Relaxed structures: Ti2CSn

Shear strain was applied to Ti2CSn between [11-20] and [1-100]. The strain is the decrease of the right angle between them, in hundredths of a radian. Indices refer to the conventional cell of the ordered crystal (P63/mmc). Only the atoms relaxed in the strained cells.

Ti2CSn (P63/mmc), +0.75% shear strain between [11-20] and [1-100], relaxed in r2SCAN (VASP):
{"group": "P2_1/m", "cell": {"a": 3.16, "b": 13.711, "c": 3.17, "beta": 119.68}, "sites": [["C", "2a", 0, 0, 0], ["Sn", "2e", 0.3333, 0.25, 0.6683], ["Ti", "4f", 0.3333, 0.5812, 0.6665]]}

Ti2CSn (P63/mmc), +0.75% shear strain between [11-20] and [1-100], relaxed in PBE (VASP):
{"group": "P2_1/m", "cell": {"a": 3.167, "b": 13.782, "c": 3.177, "beta": 119.68}, "sites": [["C", "2a", 0, 0, 0], ["Sn", "2e", 0.3333, 0.25, 0.6683], ["Ti", "4f", 0.3333, 0.5806, 0.6664]]}

Ti2CSn (P63/mmc), +1.5% shear strain between [11-20] and [1-100], relaxed in r2SCAN (VASP):
{"group": "P2_1/m", "cell": {"a": 3.149, "b": 13.711, "c": 3.17, "beta": 119.35}, "sites": [["C", "2a", 0, 0, 0], ["Sn", "2e", 0.3333, 0.25, 0.6701], ["Ti", "4f", 0.3334, 0.5812, 0.6664]]}

Ti2CSn (P63/mmc), +1.5% shear strain between [11-20] and [1-100], relaxed in PBE (VASP):
{"group": "P2_1/m", "cell": {"a": 3.157, "b": 13.782, "c": 3.177, "beta": 119.35}, "sites": [["C", "2a", 0, 0, 0], ["Sn", "2e", 0.3333, 0.25, 0.6701], ["Ti", "4f", 0.3334, 0.5806, 0.6662]]}

Ti2CSn (P63/mmc), +2.25% shear strain between [11-20] and [1-100], relaxed in r2SCAN (VASP):
{"group": "P2_1/m", "cell": {"a": 3.139, "b": 13.711, "c": 3.17, "beta": 119.03}, "sites": [["C", "2a", 0, 0, 0], ["Sn", "2e", 0.3332, 0.25, 0.6717], ["Ti", "4f", 0.3335, 0.5812, 0.6663]]}

Ti2CSn (P63/mmc), +2.25% shear strain between [11-20] and [1-100], relaxed in PBE (VASP):
{"group": "P2_1/m", "cell": {"a": 3.146, "b": 13.782, "c": 3.178, "beta": 119.03}, "sites": [["C", "2a", 0, 0, 0], ["Sn", "2e", 0.3333, 0.25, 0.6718], ["Ti", "4f", 0.3335, 0.5806, 0.666]]}
